Relaxed structures: V8O19N

A second N atom was put on O sites at different distances from the first, in N-doped V2O5. All runs used one cell of 28 atoms, in which the atoms and the lattice relaxed.

V8O19N (P1), spin-polarized, relaxed in r2SCAN+D3(BJ):
28
Lattice="-5.0687 5.4548 -0.2825 -5.131 -5.5141 -0.2964 1.3017 0.017 7.3687" pbc="T T T"
O -5.202 0.105 -0.288
O -5.09 5.418 -0.253
O -6.431 2.875 0.523
O -6.615 -2.383 0.632
V -9.578 -0.194 1.084
O -8.17 0.837 1.176
V -4.447 -0.102 1.291
N -3.755 -1.765 1.52
O -3.118 1.029 1.478
V -2.482 -2.995 1.856
O -3.969 3.691 1.914
V -2.566 2.639 1.972
O -5.532 0.074 2.441
O -0.489 0.393 2.661
O -6.974 2.704 3.212
O -7.009 -2.75 3.292
O -8.434 -0.299 4.158
O -3.296 -0.411 4.498
V -6.297 2.838 4.832
V -6.398 -2.595 4.931
O -4.918 1.759 4.857
O -5.072 -3.734 5.086
O -5.834 -0.96 5.342
V -4.462 0.128 5.422
O -0.696 -0.993 5.63
V 0.632 0.143 5.771
O -2.316 -3.137 6.136
O -2.422 2.531 6.234

V8O19N (P1), spin-polarized, relaxed in rVV10:
28
Lattice="-5.077 5.5125 -0.3073 -5.1435 -5.5764 -0.3272 1.3408 0.0215 7.4347" pbc="T T T"
O -0.028 -0.04 0.048
O -6.415 2.906 0.505
O -6.59 -2.396 0.561
V -9.606 -0.212 1.067
O -8.201 0.854 1.17
V -4.438 -0.097 1.267
O -3.079 1.034 1.432
N -3.76 -1.773 1.512
V -2.493 -3.015 1.868
O -3.96 3.716 1.916
V -2.532 2.663 1.951
O -5.532 0.109 2.442
O -0.523 0.356 2.716
O -6.966 -2.786 3.252
O -1.934 -2.769 3.534
O -8.419 -0.352 4.155
O -3.238 -0.381 4.492
V -6.375 -2.627 4.92
O -4.909 1.795 4.864
V -6.311 2.876 4.861
O -5.04 -3.783 5.089
O -5.803 -0.972 5.34
V -4.431 0.144 5.428
O -0.702 -0.998 5.712
V 0.659 0.134 5.835
O -2.326 -3.181 6.209
O -2.416 2.558 6.255
O -3.871 0.132 7.108

V4O9N (P1), close pair, spin-polarized, relaxed in r2SCAN+D3(BJ):
28
Lattice="-4.9903 5.2947 -0.2003 -5.253 -5.5425 -0.3106 1.2553 0.1057 7.4138" pbc="T T T"
O -0.039 0.045 0.049
N -6.465 2.69 0.483
O -6.727 -2.522 0.647
V -9.704 -0.361 1.187
V -4.474 -0.197 1.348
O -8.316 0.678 1.425
O -3.103 0.902 1.477
N -3.833 -1.855 1.685
O -3.992 3.527 1.919
V -2.672 -3.023 2.019
V -2.554 2.504 1.992
O -5.588 0.166 2.428
O -0.612 0.331 2.689
O -6.868 2.685 3.321
O -1.906 2.709 3.615
O -8.506 -0.52 4.31
O -3.324 -0.467 4.562
V -6.495 -2.583 4.913
O -5.122 -3.68 5.003
O -4.87 1.741 4.968
V -6.254 2.81 4.965
O -5.894 -0.963 5.348
V -4.487 0.075 5.488
O -0.764 -0.854 5.709
V 0.605 0.227 5.812
O -2.353 -3.063 6.157
O -2.325 2.513 6.285
O -3.938 0.04 7.147

V4O9N (P1), close pair, spin-polarized, relaxed in rVV10:
28
Lattice="-5.0248 5.4039 -0.2398 -5.2412 -5.6106 -0.3504 1.3132 0.1004 7.4516" pbc="T T T"
O -5.234 -0.023 -0.293
O -0.031 0.026 0.044
N -6.473 2.772 0.429
O -6.701 -2.52 0.567
V -9.717 -0.33 1.124
V -4.481 -0.176 1.33
O -8.326 0.744 1.349
O -3.105 0.95 1.46
N -3.814 -1.843 1.643
O -4.004 3.612 1.916
V -2.64 -3.046 1.986
V -2.551 2.572 1.973
O -5.6 0.155 2.448
O -0.622 0.33 2.716
O -6.86 2.76 3.271
O -1.874 2.769 3.608
O -8.46 -0.475 4.227
O -3.265 -0.456 4.553
V -6.457 -2.613 4.893
O -4.844 1.783 4.935
V -6.24 2.868 4.938
O -5.071 -3.73 4.986
O -5.867 -0.968 5.342
V -4.455 0.098 5.476
O -0.715 -0.884 5.731
V 0.659 0.223 5.829
O -2.332 -3.12 6.173
O -2.328 2.545 6.306

V4O9N (P1), middle pair, relaxed in r2SCAN+D3(BJ):
28
Lattice="-4.8562 5.6086 -0.3862 -5.0753 -5.7843 0.0893 1.0822 -0.296 7.081" pbc="T T T"
O -9.565 0.108 -0.202
O -6.916 2.761 0.349
O -6.116 -2.858 1.049
V -4.265 -0.148 1.123
O -3.145 1.196 1.277
V -9.315 -0.112 1.516
O -3.415 4.116 1.538
O -5.696 0.298 1.643
V -2.397 2.719 1.765
V -2.523 -2.94 2.248
O -3.63 -4.279 2.515
N -3.62 -1.388 2.488
O -0.797 -0.043 2.521
O -6.011 2.787 3.01
O -2.038 2.622 3.472
N -3.928 -1.171 3.704
O -8.385 -0.581 4.188
V -5.975 2.508 4.75
O -4.998 1.045 4.935
V -6.583 -3.134 5.233
V -4.501 -0.619 5.204
O -5.465 -4.465 5.442
O -2.621 -3.402 5.521
O -5.906 -1.572 5.69
V 0.527 -0.152 5.673
O -0.568 -1.5 5.761
O -2.773 2.434 6.071
O -3.267 -0.832 6.494

V4O9N (P1), middle pair, relaxed in rVV10:
28
Lattice="-4.9127 5.6066 -0.4318 -5.1196 -5.773 0.0488 1.1522 -0.2977 7.1682" pbc="T T T"
O -9.726 0.123 -0.267
O -6.896 2.768 0.271
O -6.101 -2.759 1.103
V -4.257 -0.153 1.072
O -3.02 1.128 1.143
V -9.419 -0.126 1.456
O -3.492 4.058 1.513
O -5.646 0.405 1.661
V -2.398 2.693 1.759
V -2.472 -2.959 2.232
O -3.592 -4.316 2.488
N -3.617 -1.403 2.469
O -0.793 -0.027 2.615
O -6.059 2.827 3.019
O -2.177 2.547 3.506
N -3.94 -1.202 3.689
O -8.432 -0.596 4.18
V -5.997 2.522 4.774
O -4.947 1.075 4.916
V -6.669 -3.111 5.215
V -4.525 -0.623 5.206
O -5.448 -4.373 5.419
O -2.585 -3.46 5.618
O -5.998 -1.514 5.669
V 0.555 -0.112 5.744
O -0.591 -1.439 5.841
O -2.779 2.401 6.163
O -3.301 -0.872 6.521

V2O5 (P1), relaxed in r2SCAN+D3(BJ):
28
Lattice="-5.1033 5.3965 -0.285 -5.1025 -5.3962 -0.2847 1.2983 -0.0002 7.3288" pbc="T T T"
O -5.103 0.001 -0.285
O 0 0 0
O -6.551 -2.383 0.591
O -6.549 3.011 0.589
V -9.556 -0.169 1.053
O -8.16 0.885 1.153
V -4.453 -0.169 1.338
O -3.058 0.886 1.439
O -3.947 -1.813 1.797
O -3.949 3.584 1.799
V -2.552 -2.868 1.898
V -2.553 2.53 1.9
O -5.558 0.312 2.363
O -0.454 0.315 2.647
O -1.902 -2.699 3.521
O -1.904 2.698 3.523
O -8.452 -0.312 4.111
O -3.35 -0.315 4.397
V -6.356 -2.529 4.861
V -6.355 2.867 4.859
O -4.96 -3.584 4.962
O -4.959 1.812 4.959
O -5.85 -0.885 5.321
V -4.455 0.169 5.421
O -0.746 -0.886 5.604
V 0.648 0.169 5.706
O -2.356 -3.013 6.169
O -2.358 2.385 6.171

V2O5 (P1), relaxed in rVV10:
28
Lattice="-5.1174 5.4741 -0.3134 -5.1169 -5.4741 -0.3133 1.3395 0 7.3879" pbc="T T T"
O -5.118 0.001 -0.312
O -6.538 -2.417 0.547
O -6.535 3.056 0.541
V -9.578 -0.166 1.015
O -8.172 0.907 1.112
V -4.463 -0.167 1.33
O -3.059 0.908 1.429
O -3.948 -1.83 1.795
O -3.951 3.645 1.801
V -2.542 -2.904 1.892
V -2.545 2.571 1.897
O -5.588 0.315 2.369
O -0.47 0.323 2.676
O -7.004 2.737 3.221
O -1.891 2.737 3.54
O -8.425 -0.315 4.077
O -3.309 -0.322 4.396
V -6.353 -2.57 4.87
V -6.35 2.903 4.865
O -4.947 -3.644 4.968
O -4.944 1.828 4.962
O -5.841 -0.907 5.336
V -4.433 0.166 5.432
O -0.719 -0.908 5.646
V 0.686 0.167 5.744
O -2.358 -3.056 6.215
O -2.361 2.419 6.221
O -8.89 -0.004 6.759
